Monoclinic Hf5Zr3N8 from first principles

The starting structure is that of HfN (Fm-3m), with 3/8 of the Hf replaced by Zr in one ordered arrangement.

Method
Structure relaxed by PBEsol in the program VASP. Relaxed separately: the machine-learned potential PET-OMAD-S.

Computing times, on virtual CPUs of a shared server
Method | k-points | One run
PBEsol (VASP) | 11×11×3 | 2.3 min on 12 CPUs
PET-OMAD-S | n/a | under 1 s on 1 CPU
One run is the wall time to compute the 16-atom cell from scratch, at fixed geometry with those k-points, plus any analysis of its bands, orbitals and charges, which differs between methods.

The density of states is a broadened average over interpolated bands, and can be 20% or more from the value at the Fermi level itself. The k-mesh alone can make changes of about 3% in the density of states, so its trend here is hardly resolved.

Structure
The crystal is monoclinic (Cm). Its primitive cell in extended XYZ format, in Å:
16
Lattice="-1.5962 -5.2925 -0.0001 1.5962 -5.2925 -0.0001 0 1.9354 10.8939" pbc="T T T"
N 0 -0.967 2.046
N 0 -8.623 3.465
N 0 -5.761 4.763
N 0 -2.914 6.102
N 0 0.057 7.511
N 0 -7.709 8.889
N 0 -4.796 10.18
N 0 -3.883 0.618
Zr 0 -7.719 1.365
Zr 0 -4.79 2.712
Zr 0 -6.726 6.819
Hf 0 -0.02 0.014
Hf 0 -1.906 4.084
Hf 0 0.96 5.455
Hf 0 -3.824 8.159
Hf 0 -0.956 9.521

Stability
At 0 K, PET-OMAD-S finds no imaginary vibration in a supercell of 64 atoms.

Properties
Property | Method and value
Formation energy (eV/atom) | PBEsol gives −1.982, PET-OMAD-S gives −1.958
Volume per atom (Å³) | PBEsol gives 11.50, PET-OMAD-S gives 11.52
Bulk modulus (GPa) | PET-OMAD-S gives 257
Density of states within 0.4 eV of E_F (states/eV per atom) | PBEsol gives 0.30

It has no band gap in PBEsol, and the states at the Fermi level are mainly Hf d and Zr d.